Orthorhombic BaCaZnBi2 from first principles

The starting structure is a calculated one from the Open Quantum Materials Database.

Method
We optimised the atoms and lattice with plane-wave HSE06 in our DFT code, keeping the symmetry. We then ran r2SCAN+SOC (our DFT code) on the result. For comparison we relaxed it with r2SCAN (our DFT code) and the machine-learned potential PET-OMat-S.

Computing times, on virtual CPUs of a shared AMD EPYC server
Method | k-points | One run
HSE06 (our DFT code) | 5×3×5 | 96 s on 4 CPUs
HSE06 (VASP) | 3×2×3 | not given
r2SCAN (our DFT code) | 5×3×5 | 1.9 min on 1 CPU
r2SCAN+SOC (our DFT code) | 5×3×5 | 1.9 min on 2 CPUs
PET-OMat-S | n/a | under 1 s on 1 CPU
One run is the wall time to compute the 10-atom cell from scratch, at fixed geometry with those k-points, plus any analysis of its bands, orbitals and charges, which differs between methods. Semilocal runs correct the energies, forces and stresses of HSE06 (VASP) for a coarse k-mesh, and a single run's time leaves them out.

Structure
The crystal is orthorhombic (Cmc21). Its primitive cell in extended XYZ format, in Å:
10
Lattice="4.7791 0 0 0 0 7.5228 2.3895 -9.3131 0" pbc="T T T"
Ca 2.39 -9.034 5.977
Ca 4.779 -0.279 2.215
Zn 2.39 -1.649 4.791
Zn 4.779 -7.664 1.03
Ba 2.39 -5.558 3.819
Ba 4.779 -3.755 0.058
Bi 2.39 -6.354 0.25
Bi 4.779 -2.959 4.012
Bi 2.39 -1.14 0.132
Bi 4.779 -8.173 3.893

Stability
At 0 K, PBEsol in our DFT code finds no imaginary vibration at the zone centre.

Properties
Property | Method and value
Band gap (eV) | HSE06 gives 0.41, r2SCAN gives 0.31, r2SCAN+SOC gives 0.00
Formation energy (eV/atom) | HSE06 gives −0.859, r2SCAN gives −0.883, PET-OMat-S gives −0.700
Volume per atom (Å³) | HSE06 gives 33.48, r2SCAN gives 33.37, PET-OMat-S gives 34.06
Bulk modulus (GPa) | PET-OMat-S gives 31
Harmonic-mean electron mass (m_e) | r2SCAN gives 0.258
Harmonic-mean hole mass (m_e) | r2SCAN gives 0.20
Shear modulus (GPa) | PET-OMat-S gives 19
Debye temperature from elasticity (K) | PET-OMat-S gives 173
Highest TO phonon at Γ (cm⁻¹) | PET-OMat-S gives 201

In HSE06 the gap is indirect.